Relaxed structures: Co2Ge

In Co2Ge, every Co atom was replaced by Pd or Pt. Each began in the structure of Co2Ge, and the atoms and the lattice relaxed within its symmetry.

Co2Ge (P63/mmc), unstable to distortion according to a learned potential, relaxed in LDA (SIESTA):
{"group": "P6_3/mmc", "cell": {"a": 3.93, "c": 4.897}, "sites": [["Co", "2a", 0, 0, 0], ["Co", "2d", "1/3", "2/3", 0.75], ["Ge", "2c", "1/3", "2/3", 0.25]]}

Pd2Ge (P63/mmc), unstable to distortion according to a learned potential, relaxed in LDA (SIESTA):
{"group": "P6_3/mmc", "cell": {"a": 4.249, "c": 5.486}, "sites": [["Ge", "2c", "1/3", "2/3", 0.25], ["Pd", "2a", 0, 0, 0], ["Pd", "2d", "1/3", "2/3", 0.75]]}

Pt2Ge (P63/mmc), unstable to distortion according to a learned potential, relaxed in LDA (SIESTA) (doubtful: it relaxed to a cell whose proportions differ from the given one's by over 8%):
{"group": "P6_3/mmc", "cell": {"a": 4.312, "c": 5.571}, "sites": [["Ge", "2c", "1/3", "2/3", 0.25], ["Pt", "2a", 0, 0, 0], ["Pt", "2d", "1/3", "2/3", 0.75]]}

Pt2Ge (P63/mmc), held on the lattice of Co2Ge, relaxed in LDA (SIESTA):
{"group": "P6_3/mmc", "cell": {"a": 3.93, "c": 4.897}, "sites": [["Ge", "2c", "1/3", "2/3", 0.25], ["Pt", "2a", 0, 0, 0], ["Pt", "2d", "1/3", "2/3", 0.75]]}
